Relaxed structures: V2O5

Films of V2O5 with (010) faces were cut to different thicknesses. Each has the bulk's composition, and bare surfaces. The in-plane lattice was held at the bulk's, and all atoms relaxed.

V2O5 (Pmmn), relaxed in PBEsol (GPAW):
{"group": "Pmmn", "origin": 2, "cell": {"a": 3.549, "b": 11.556, "c": 4.339}, "sites": [["O", "2a", 0.25, 0.25, 0.0066], ["O", "4e", 0.25, 0.1035, 0.4765], ["O", "4e", 0.25, 0.5685, 0.9946], ["V", "4e", 0.25, 0.1015, 0.1129]]}

The (010) surface of V2O5 (Pmmn), 11.5 Å film, relaxed in PBEsol (GPAW):
14
Lattice="4.3422 0 0 0 3.5489 0 0 0 22.9546" pbc="T T F"
O 0.136 1.774 6.407
O 2.487 0 6.7
V 4.067 0 6.85
O 0.003 0 8.588
O 2.287 0 10.261
V 3.865 0 10.298
O 4.324 1.774 10.694
O 0.018 0 12.261
V 0.478 1.774 12.657
O 2.055 1.774 12.694
O 4.339 1.774 14.367
V 0.275 1.774 16.104
O 1.855 1.774 16.254
O 4.207 0 16.548

The (010) surface of V2O5 (Pmmn), 17.3 Å film, relaxed in PBEsol (GPAW):
21
Lattice="4.3422 0 0 0 3.5489 0 0 0 28.7215" pbc="T T F"
O 0.075 1.774 6.399
O 2.426 0 6.69
V 4.005 0 6.842
O 4.281 0 8.58
O 2.226 0 10.254
V 3.803 0 10.29
O 4.263 1.774 10.683
O 4.303 0 12.258
V 0.428 1.774 12.644
O 2.006 1.774 12.665
O 4.308 1.774 14.361
V 0.428 1.774 16.078
O 2.006 1.774 16.056
O 4.303 0 16.463
O 4.263 1.774 18.039
V 3.803 0 18.431
O 2.226 0 18.468
O 4.281 0 20.142
V 4.005 0 21.88
O 2.426 0 22.032
O 0.075 1.774 22.323
